Relaxed structures: Tl3CeF6

Hydrostatic pressure was applied to Tl3CeF6. The atoms and the lattice relaxed at each pressure.

Tl3CeF6 (Fm-3m), spin-polarized, unstable to distortion according to a learned potential, relaxed in PBEsol:
{"group": "Fm-3m", "cell": {"a": 9.659}, "sites": [["Ce", "4a", 0, 0, 0], ["F", "24e", 0, 0, 0.2303], ["Tl", "4b", 0, 0, 0.5], ["Tl", "8c", 0.25, 0.25, 0.25]]}

Tl3CeF6 (Fm-3m), at 0.5 GPa, spin-polarized, relaxed in PBEsol:
{"group": "Fm-3m", "cell": {"a": 9.61}, "sites": [["Ce", "4a", 0, 0, 0], ["F", "24e", 0, 0, 0.231], ["Tl", "4b", 0, 0, 0.5], ["Tl", "8c", 0.25, 0.25, 0.25]]}

Tl3CeF6 (Fm-3m), at 1 GPa, spin-polarized, relaxed in PBEsol:
{"group": "Fm-3m", "cell": {"a": 9.566}, "sites": [["Ce", "4a", 0, 0, 0], ["F", "24e", 0, 0, 0.2316], ["Tl", "4b", 0, 0, 0.5], ["Tl", "8c", 0.25, 0.25, 0.25]]}

Tl3CeF6 (Fm-3m), at 1.5 GPa, spin-polarized, relaxed in PBEsol:
{"group": "Fm-3m", "cell": {"a": 9.524}, "sites": [["Ce", "4a", 0, 0, 0], ["F", "24e", 0, 0, 0.2321], ["Tl", "4b", 0, 0, 0.5], ["Tl", "8c", 0.25, 0.25, 0.25]]}

Tl3CeF6 (Fm-3m), at 2 GPa, spin-polarized, relaxed in PBEsol:
{"group": "Fm-3m", "cell": {"a": 9.486}, "sites": [["Ce", "4a", 0, 0, 0], ["F", "24e", 0, 0, 0.2326], ["Tl", "4b", 0, 0, 0.5], ["Tl", "8c", 0.25, 0.25, 0.25]]}
